Trigonal LaIn4AgS8 from first principles

LaIn4AgS8 was modelled from Sc5AgS8 (F-43m) by replacing Sc by La, then replacing 80% of the La by In in an ordered pattern.

Structure relaxed by r2SCAN in our DFT code. Relaxed separately: the hybrid HSE06 (our DFT code) and PBEsol (our DFT code).

Computing times, on virtual CPUs of a shared AMD EPYC server
Method | k-points | One run
r2SCAN (our DFT code) | 5×5×5 | 1.9 min on 1 CPU
PBEsol (our DFT code) | 5×5×5 | 62 s on 1 CPU
revTPSS (VASP) | 5×5×5 | not given
HSE06 (our DFT code) | 2×2×2 | 87 s on 1 CPU
One run is the wall time to compute the 14-atom cell from scratch, at fixed geometry with those k-points, plus any analysis of its bands, orbitals and charges, which differs between methods. Semilocal runs correct the energies, forces and stresses of HSE06 (our DFT code) for a coarse k-mesh, and a single run's time leaves them out.

The formation energy's elemental references include the S8 molecule. The HSE06 k-mesh is coarse, which can put its gap about 0.05 eV off.

The crystal is trigonal (R3m). Its primitive cell in extended XYZ format, in Å:
14
Lattice="0.0809 5.5896 5.5896 5.5896 0.0809 5.5896 5.5896 5.5896 0.0809" pbc="T T T"
S 4.367 7.021 4.367
S 4.367 4.367 7.021
S 6.953 6.953 6.953
S 7.021 4.367 4.367
S 4.066 1.341 4.066
S 4.066 4.066 1.341
S 1.511 1.511 1.511
S 1.341 4.066 4.066
In 8.477 8.477 8.477
In 7.082 4.203 7.082
In 7.082 7.082 4.203
In 4.203 7.082 7.082
La 4.142 4.142 4.142
Ag 0.066 0.066 0.066

At 0 K, r2SCAN finds no imaginary vibration at the zone centre. Its r2SCAN energy of mixing from La5AgS8 and In5AgS8 in the F-43m structure is +46 meV/atom.

Property | r2SCAN | HSE06 | PBEsol
Band gap (eV) | 0.39 | 0.94 | 0.08
Formation energy (eV/atom) | −0.981 | −0.895 | −0.782
Volume per atom (Å³) | 24.41 | 24.37 | 23.82
Bulk modulus (GPa) | n/a | n/a | 65
Harmonic-mean electron mass (m_e) | 0.145 | 0.149 | n/a
Harmonic-mean hole mass (m_e) | 0.85 | n/a | n/a

In r2SCAN the gap is nearly direct; the valence edge is mainly S p.